Computed properties of HfWNi2 (Pmmm)

HfWNi2 was built from HfWRu2 (Pmmm; itself made from TaRu by substitution) by replacing Ru by Ni.

VASP relaxed the cell in PBEsol, with PBE PAW potentials (Ni, Hf_pv, W_sv), a 450 eV cutoff, Gaussian smearing of 0.1 eV. A copy was also relaxed with the machine-learned potential SevenNet-l3i5 and PBE (GPAW).

Computing times, on virtual CPUs of a shared server
Method | k-points | One run
PBEsol (VASP) | 13×11×6 | not given
PBE (GPAW) | 13×11×6 | 2.9 min on 2 CPUs
LAK (VASP) | 13×11×6 | not given
SevenNet-l3i5 | n/a | under 1 s on 1 CPU
One run is the wall time to compute the 4-atom cell from scratch, at fixed geometry with those k-points, plus any analysis of its bands, orbitals and charges, which differs between methods.

The cell's proportions changed by 23% as it relaxed. The density of states is a broadened average over interpolated bands, and can be 20% or more from the value at the Fermi level itself. The properties listed below are for a state with no moment on Ni. The Fermi velocity is from interpolated bands, which at times puts it 10 to 20% too low.

Property | PBEsol | SevenNet-l3i5 | PBE
Formation energy (eV/atom) | −0.092 | −0.103 | −0.068
Volume per atom (Å³) | 13.95 | 14.83 | 14.56
Bulk modulus (GPa) | n/a | 177 | n/a
Density of states at E_F (states/eV per atom) | 0.96 | n/a | 1.04
Mean Fermi velocity (10⁵ m/s) | 3.6 | n/a | 3.5

It has no band gap in PBEsol, and the states at the Fermi level are mainly Ni d and W d.

At 0 K, SevenNet-l3i5 finds it unstable, with imaginary vibration in a supercell of 64 atoms (down to 78i cm⁻¹).

The crystal is orthorhombic (Pmmm). Its primitive cell in JSON:
{"lattice_angstrom": [[2.749, 0.0, 0.0], [0.0, 3.6943, 0.0], [0.0, 0.0, 5.4957]], "species": ["Ni", "Ni", "Hf", "W"], "fractional": [[0.0, 0.0, 0.7675], [0.0, 0.0, 0.2325], [0.5, 0.5, 0.5], [0.5, 0.5, 0.0]]}